WHfTe2S2 (Cm)

WHfTe2S2 was built from WVTe4 (Cm) by replacing V by Hf, then replacing 50% of the Te by S in an ordered pattern.

r2SCAN+rVV10: meta-GGA DFT (our DFT code), gave the structure
HSE06: hybrid DFT (our DFT code), at the r2SCAN+rVV10 geometry
rVV10: plane-wave DFT (our DFT code), relaxed for itself
LDA: plane-wave DFT (VASP), at the r2SCAN+rVV10 geometry

Computing times, on virtual CPUs of a shared AMD EPYC server
Method | k-points | One run
r2SCAN+rVV10 (our DFT code) | 11×7×11 | 2.6 min on 2 CPUs
rVV10 (our DFT code) | 11×7×11 | 3.3 min on 1 CPU
LDA (VASP) | 11×7×11 | not given
rSCAN (VASP) | 11×7×11 | not given
HSE06 (our DFT code) | 9×6×9 | 2.1 min on 8 CPUs
One run is the wall time to compute the 6-atom cell from scratch, at fixed geometry with those k-points, plus any analysis of its bands, orbitals and charges, which differs between methods.

The formation energy's elemental references include the S8 molecule. HSE06 tends to make a metal's bands too wide and its moments too large, so a GGA is often nearer to measurement. The density of states is a broadened average over interpolated bands, and can be 20% or more from the value at the Fermi level itself.

The crystal is monoclinic (Cm). Its primitive cell in POSCAR format:
WHfTe2S2
1.0
0 3.4346 0
-2.2873 0 6.1788
7.0748 -1.7173 -1.1432
Hf Te S W
1 2 2 1
Direct
0 0.9883 0
0.8795 0.4628 0.759
0.6351 0.8755 0.2701
0.3742 0.9675 0.7484
0.1335 0.4157 0.267
0.5095 0.3766 0.0189

Formation energy (eV/atom): r2SCAN+rVV10 gives −0.779, rVV10 gives −0.666
Volume per atom (Å³): r2SCAN+rVV10 gives 23.53, rVV10 gives 24.28
Bulk modulus (GPa): r2SCAN+rVV10 gives 40, rVV10 gives 42
Density of states within 0.4 eV of E_F (states/eV per atom): r2SCAN+rVV10 gives 0.50, HSE06 gives 0.38, rVV10 gives 0.57, LDA gives 0.55
Shear modulus (GPa): r2SCAN+rVV10 gives 23, rVV10 gives 21

It has no band gap in r2SCAN+rVV10, and the states at the Fermi level are mainly W d, Te p and Hf d. It has none in HSE06 either.

At 0 K, rVV10 finds no imaginary vibration at the zone centre.